Crystal record: Ba2TiS3Se (Immm)

The starting structure is a calculated one from the Alexandria database (agm004759622).

How was it computed?
The geometry is from r2SCAN (our DFT code, 500 eV cutoff) under symmetry constraints. Single-point runs followed with the hybrid HSE06 (our DFT code). Values from PBEsol (our DFT code) follow a separate relaxation.

Computing times, on virtual CPUs of a shared AMD EPYC server
Method | k-points | One run
r2SCAN (our DFT code) | 6×6×6 | 70 s on 1 CPU
r2SCAN (VASP) | 6×6×6 | not given
PBEsol (our DFT code) | 6×6×6 | 47 s on 1 CPU
HSE06 (our DFT code) | 3×3×3 | 43 s on 1 CPU
HISS (our DFT code) | 3×3×3 | 55 s on 1 CPU
One run is the wall time to compute the 7-atom cell from scratch, at fixed geometry with those k-points, plus any analysis of its bands, orbitals and charges, which differs between methods.

The formation energy's elemental references include the S8 molecule.

What does the calculation predict?
Band gap (eV): r2SCAN gives 0.02, HSE06 gives 0.37, PBEsol gives 0.00
Formation energy (eV/atom): r2SCAN gives −2.025, PBEsol gives −1.797
Volume per atom (Å³): r2SCAN gives 26.65, PBEsol gives 25.53
Bulk modulus (GPa): PBEsol gives 61
Shear modulus (GPa): PBEsol gives 29
Debye temperature from elasticity (K): PBEsol gives 281

The hybrid HISS in our DFT code disagrees on the band gap, giving 0.65 eV.

What is known of its stability?
At 0 K, PBEsol finds it unstable, with imaginary vibration at the zone centre (down to 76i cm⁻¹).

Where are the atoms?
The crystal is orthorhombic (Immm). Its primitive cell in POSCAR format:
Ba2TiS3Se
1.0
-4.7612 0 0
0 4.9618 0
2.3806 -2.4809 -7.8975
S Ti Se Ba
3 1 1 2
Direct
0.5 0 0
0.8415 0.8415 0.6831
0.1585 0.1585 0.3169
0 0 0
0 0.5 0
0.6446 0.6446 0.2893
0.3554 0.3554 0.7107

Ti has 4 S at 2.38 to 2.50 and 2 Se at 2.48 Å.